Crystal record: Ba2AsTaO6 (P4/mmm)

Ba2AsTaO6 was built from Ba2SbTaO6 (P4/mmm; itself made from BaTiO3 by substitution) by replacing Sb by As.

Method
The geometry is from r2SCAN (VASP, 520 eV cutoff) under symmetry constraints. Values from the machine-learned potential MACE-MPA-0 follow a separate relaxation.

Computing times, on virtual CPUs of a shared server
Method | k-points | One run
r2SCAN (VASP) | 8×8×4 | not given
r2SCAN (GPAW) | 8×8×4 | 7.5 min on 8 CPUs
LAK (VASP) | 8×8×4 | not given
MACE-MPA-0 | n/a | under 1 s on 1 CPU
One run is the wall time to compute the 10-atom cell from scratch, at fixed geometry with those k-points, plus any analysis of its bands, orbitals and charges, which differs between methods.

A machine-learned potential finds that this structure, once disturbed, distorts and gains at least 63 meV per atom. The density of states is a broadened average over interpolated bands, and can be 20% or more from the value at the Fermi level itself.

Properties
Property | Method and value
Formation energy (eV/atom) | r2SCAN gives −2.710, MACE-MPA-0 gives −2.615
Volume per atom (Å³) | r2SCAN gives 14.12, MACE-MPA-0 gives 14.64
Bulk modulus (GPa) | MACE-MPA-0 gives 117
Density of states at E_F (states/eV per atom) | r2SCAN gives 0.05

It has no band gap in r2SCAN, and the states at the Fermi level are mainly Ta d.

Stability
At 0 K, MACE-MPA-0 finds it unstable, with imaginary vibration at the zone centre (down to 407i cm⁻¹).

Structure
data_Ba2AsTaO6
_symmetry_space_group_name_H-M 'P4/mmm'
_symmetry_Int_Tables_number 123
_cell_length_a 4.093
_cell_length_b 4.093
_cell_length_c 8.433
_cell_angle_alpha 90
_cell_angle_beta 90
_cell_angle_gamma 90
loop_
_atom_site_label
_atom_site_fract_x
_atom_site_fract_y
_atom_site_fract_z
O1 0 0 0.232
O2 0 0.5 0
O3 0 0.5 0.5
As1 0 0 0.5
Ba1 0.5 0.5 0.267
Ta1 0 0 0